Fe8Co7Pd (P4/mmm)

This crystal was modelled from Fe8Co7Ni (P4/mmm; itself made from CoFe by substitution) by replacing Ni by Pd.

We optimised the atoms and lattice with plane-wave PBE in VASP, keeping the symmetry.

Computing times, on virtual CPUs of a shared server
Method | k-points | One run
PBE (VASP) | 11×11×2 | 4.3 min on 16 CPUs
One run is the wall time to compute the 16-atom cell from scratch, at fixed geometry with those k-points, plus any analysis of its bands, orbitals and charges, which differs between methods.

The density of states is a broadened average over interpolated bands, and can be 20% or more from the value at the Fermi level itself. The spins were started parallel, and another order may lie lower.

data_Fe8Co7Pd
_symmetry_space_group_name_H-M 'P4/mmm'
_symmetry_Int_Tables_number 123
_cell_length_a 2.812
_cell_length_b 2.812
_cell_length_c 23.808
_cell_angle_alpha 90
_cell_angle_beta 90
_cell_angle_gamma 90
loop_
_atom_site_label
_atom_site_fract_x
_atom_site_fract_y
_atom_site_fract_z
Fe1 0 0 0.0759
Fe2 0 0 0.1977
Fe3 0 0 0.3188
Fe4 0 0 0.4395
Co1 0.5 0.5 0.138
Co2 0.5 0.5 0.2583
Co3 0.5 0.5 0.3791
Co4 0.5 0.5 0.5
Pd1 0.5 0.5 0

Formation energy (eV/atom): PBE gives −0.050
Spin moment per atom (μB): PBE gives 2.17
Volume per atom (Å³): PBE gives 11.77
Density of states within 0.4 eV of E_F (states/eV per atom): PBE gives 0.75

It has no band gap in PBE, and the states at the Fermi level are mainly Fe d and Co d. The machine-learned potential SevenNet-l3i5 has no result, as it relaxes the crystal to another structure.